Relaxed structures: ZrNi4In

In ZrNi4In, one In atom in 4 was replaced by Al, Ga or Cd. All runs used one cell of 24 atoms, in which the atoms and the lattice relaxed.

ZrNi4In (F-43m), relaxed in HSE06:
{"group": "F-43m", "cell": {"a": 6.859}, "sites": [["In", "4c", 0.25, 0.25, 0.25], ["Ni", "16e", 0.125, 0.125, 0.625], ["Zr", "4a", 0, 0, 0]]}

Al substituting for In in ZrNi4In (F-43m), 1 in 4, relaxed in r2SCAN:
{"group": "P-43m", "cell": {"a": 6.831}, "sites": [["Al", "1a", 0, 0, 0], ["In", "3c", 0, 0.5, 0.5], ["Ni", "4e", 0.3743, 0.3743, 0.3743], ["Ni", "12i", 0.1235, 0.1235, 0.3713], ["Zr", "4e", 0.2465, 0.2465, 0.7535]]}

Al substituting for In in ZrNi4In (F-43m), 1 in 4, relaxed in PBEsol:
{"group": "P-43m", "cell": {"a": 6.801}, "sites": [["Al", "1a", 0, 0, 0], ["In", "3c", 0, 0.5, 0.5], ["Ni", "4e", 0.3744, 0.3744, 0.3744], ["Ni", "12i", 0.1235, 0.1235, 0.3715], ["Zr", "4e", 0.2467, 0.2467, 0.7533]]}

Al substituting for In in ZrNi4In (F-43m), 1 in 4, relaxed in HSE06:
{"group": "P-43m", "cell": {"a": 6.828}, "sites": [["Al", "1a", 0, 0, 0], ["In", "3c", 0, 0.5, 0.5], ["Ni", "4e", 0.3744, 0.3744, 0.3744], ["Ni", "12i", 0.1234, 0.1234, 0.3715], ["Zr", "4e", 0.2459, 0.2459, 0.7541]]}

Ga substituting for In in ZrNi4In (F-43m), 1 in 4, relaxed in r2SCAN:
{"group": "P-43m", "cell": {"a": 6.83}, "sites": [["Ga", "1a", 0, 0, 0], ["In", "3c", 0, 0.5, 0.5], ["Ni", "4e", 0.3748, 0.3748, 0.3748], ["Ni", "12i", 0.1245, 0.1245, 0.373], ["Zr", "4e", 0.2444, 0.2444, 0.7556]]}

Ga substituting for In in ZrNi4In (F-43m), 1 in 4, relaxed in PBEsol:
{"group": "P-43m", "cell": {"a": 6.8}, "sites": [["Ga", "1a", 0, 0, 0], ["In", "3c", 0, 0.5, 0.5], ["Ni", "4e", 0.3748, 0.3748, 0.3748], ["Ni", "12i", 0.1244, 0.1244, 0.3731], ["Zr", "4e", 0.2446, 0.2446, 0.7554]]}

Ga substituting for In in ZrNi4In (F-43m), 1 in 4, relaxed in HSE06:
{"group": "P-43m", "cell": {"a": 6.828}, "sites": [["Ga", "1a", 0, 0, 0], ["In", "3c", 0, 0.5, 0.5], ["Ni", "4e", 0.3749, 0.3749, 0.3749], ["Ni", "12i", 0.1244, 0.1244, 0.3733], ["Zr", "4e", 0.2438, 0.2438, 0.7562]]}

Cd substituting for In in ZrNi4In (F-43m), 1 in 4, relaxed in r2SCAN:
{"group": "P-43m", "cell": {"a": 6.855}, "sites": [["Cd", "1a", 0, 0, 0], ["In", "3c", 0, 0.5, 0.5], ["Ni", "4e", 0.3748, 0.3748, 0.3748], ["Ni", "12i", 0.1256, 0.1256, 0.3752], ["Zr", "4e", 0.2476, 0.2476, 0.7524]]}

Cd substituting for In in ZrNi4In (F-43m), 1 in 4, relaxed in PBEsol:
{"group": "P-43m", "cell": {"a": 6.823}, "sites": [["Cd", "1a", 0, 0, 0], ["In", "3c", 0, 0.5, 0.5], ["Ni", "4e", 0.3749, 0.3749, 0.3749], ["Ni", "12i", 0.1255, 0.1255, 0.3751], ["Zr", "4e", 0.2476, 0.2476, 0.7524]]}

Cd substituting for In in ZrNi4In (F-43m), 1 in 4, relaxed in HSE06:
{"group": "P-43m", "cell": {"a": 6.853}, "sites": [["Cd", "1a", 0, 0, 0], ["In", "3c", 0, 0.5, 0.5], ["Ni", "4e", 0.375, 0.375, 0.375], ["Ni", "12i", 0.1255, 0.1255, 0.3754], ["Zr", "4e", 0.2479, 0.2479, 0.7521]]}
